Relaxed structures: CrPd9Ag2

In CrPd9Ag2, the spins of the Cr atoms were started parallel, alternating in sign from one plane of Cr to the next, or absent. The atoms, the lattice and the sizes of the moments relaxed in each state.

CrPd9Ag2 (P4/mmm), spins ferromagnetic, relaxed in PBEsol (VASP):
{"group": "P4/mmm", "cell": {"a": 3.893, "c": 11.633}, "sites": [["Ag", "2g", 0, 0, 0.3307], ["Cr", "1a", 0, 0, 0], ["Pd", "1c", 0.5, 0.5, 0], ["Pd", "2e", 0, 0.5, 0.5], ["Pd", "2h", 0.5, 0.5, 0.3297], ["Pd", "4i", 0, 0.5, 0.1589]]}

CrPd9Ag2 (P4/mmm), spins alternating (001) planes, relaxed in r2SCAN (VASP):
{"group": "P4/mmm", "cell": {"a": 3.941, "c": 11.788}, "sites": [["Ag", "2g", 0, 0, 0.3313], ["Cr", "1a", 0, 0, 0], ["Pd", "1c", 0.5, 0.5, 0], ["Pd", "2e", 0, 0.5, 0.5], ["Pd", "2h", 0.5, 0.5, 0.33], ["Pd", "4i", 0, 0.5, 0.1603]]}

CrPd9Ag2 (started in P4/mmm), spins alternating (100) planes, relaxed in r2SCAN (VASP):
{"group": "Pmmm", "cell": {"a": 3.948, "b": 3.949, "c": 11.742}, "sites": [["Ag", "2q", 0, 0, 0.3313], ["Cr", "1a", 0, 0, 0], ["Pd", "1d", 0.5, 0, 0.5], ["Pd", "1f", 0.5, 0.5, 0], ["Pd", "1g", 0, 0.5, 0.5], ["Pd", "2r", 0, 0.5, 0.1602], ["Pd", "2s", 0.5, 0, 0.1602], ["Pd", "2t", 0.5, 0.5, 0.3297]]}

CrPd9Ag2 (started in P4/mmm), spins alternating (100) planes, relaxed in PBEsol (VASP):
{"group": "Pmmm", "cell": {"a": 3.895, "b": 3.901, "c": 11.618}, "sites": [["Ag", "2q", 0, 0, 0.3308], ["Cr", "1a", 0, 0, 0], ["Pd", "1d", 0.5, 0, 0.5], ["Pd", "1f", 0.5, 0.5, 0], ["Pd", "1g", 0, 0.5, 0.5], ["Pd", "2r", 0, 0.5, 0.1591], ["Pd", "2s", 0.5, 0, 0.1587], ["Pd", "2t", 0.5, 0.5, 0.3293]]}

CrPd9Ag2 (P4/mmm), spins alternating (110) planes, relaxed in PBEsol (VASP):
{"group": "P4/mmm", "cell": {"a": 3.887, "c": 11.688}, "sites": [["Ag", "2g", 0, 0, 0.3308], ["Cr", "1a", 0, 0, 0], ["Pd", "1c", 0.5, 0.5, 0], ["Pd", "2e", 0, 0.5, 0.5], ["Pd", "2h", 0.5, 0.5, 0.3296], ["Pd", "4i", 0, 0.5, 0.159]]}

CrPd9Ag2 (P4/mmm), no spin, relaxed in r2SCAN (VASP):
{"group": "P4/mmm", "cell": {"a": 3.915, "c": 11.759}, "sites": [["Ag", "2g", 0, 0, 0.3296], ["Cr", "1a", 0, 0, 0], ["Pd", "1c", 0.5, 0.5, 0], ["Pd", "2e", 0, 0.5, 0.5], ["Pd", "2h", 0.5, 0.5, 0.3269], ["Pd", "4i", 0, 0.5, 0.1543]]}

CrPd9Ag2 (P4/mmm), no spin, relaxed in PBEsol (VASP):
{"group": "P4/mmm", "cell": {"a": 3.877, "c": 11.633}, "sites": [["Ag", "2g", 0, 0, 0.3299], ["Cr", "1a", 0, 0, 0], ["Pd", "1c", 0.5, 0.5, 0], ["Pd", "2e", 0, 0.5, 0.5], ["Pd", "2h", 0.5, 0.5, 0.3277], ["Pd", "4i", 0, 0.5, 0.1555]]}
